Relaxed structures: ScTi2Co3

In ScTi2Co3, a fraction x of the Sc atoms was replaced by Mg. Every composition used one cell of 12 atoms with 2 of these sites, and the atoms and the lattice relaxed.

ScTi2Co3 (P4/mmm), spin-polarized, relaxed in PBEsol (VASP):
{"group": "P4/mmm", "cell": {"a": 2.933, "c": 9.259}, "sites": [["Co", "1d", 0.5, 0.5, 0.5], ["Co", "2h", 0.5, 0.5, 0.1944], ["Sc", "1a", 0, 0, 0], ["Ti", "2g", 0, 0, 0.3384]]}

ScTi2Co3 (P4/mmm), spin-polarized, relaxed in rVV10 (our DFT code):
{"group": "P4/mmm", "cell": {"a": 3.029, "c": 9.232}, "sites": [["Co", "1d", 0.5, 0.5, 0.5], ["Co", "2h", 0.5, 0.5, 0.1884], ["Sc", "1a", 0, 0, 0], ["Ti", "2g", 0, 0, 0.3371]]}

MgScTi4Co6 (I4/mmm), spin-polarized, relaxed in rVV10 (our DFT code):
{"group": "I4/mmm", "cell": {"a": 4.253, "c": 18.363}, "sites": [["Co", "4d", 0, 0.5, 0.25], ["Co", "8g", 0, 0.5, 0.0944], ["Mg", "2a", 0, 0, 0], ["Sc", "2b", 0, 0, 0.5], ["Ti", "4e", 0, 0, 0.1654], ["Ti", "4e", 0, 0, 0.3312]]}

MgTi2Co3 (P4/mmm), spin-polarized, relaxed in r2SCAN (our DFT code):
{"group": "P4/mmm", "cell": {"a": 2.975, "c": 9.141}, "sites": [["Co", "1d", 0.5, 0.5, 0.5], ["Co", "2h", 0.5, 0.5, 0.1901], ["Mg", "1a", 0, 0, 0], ["Ti", "2g", 0, 0, 0.3326]]}

MgTi2Co3 (P4/mmm), spin-polarized, relaxed in PBEsol (VASP):
{"group": "P4/mmm", "cell": {"a": 2.939, "c": 8.946}, "sites": [["Co", "1d", 0.5, 0.5, 0.5], ["Co", "2h", 0.5, 0.5, 0.1911], ["Mg", "1a", 0, 0, 0], ["Ti", "2g", 0, 0, 0.3327]]}

MgTi2Co3 (P4/mmm), spin-polarized, relaxed in rVV10 (our DFT code):
{"group": "P4/mmm", "cell": {"a": 2.988, "c": 9.107}, "sites": [["Co", "1d", 0.5, 0.5, 0.5], ["Co", "2h", 0.5, 0.5, 0.187], ["Mg", "1a", 0, 0, 0], ["Ti", "2g", 0, 0, 0.3315]]}
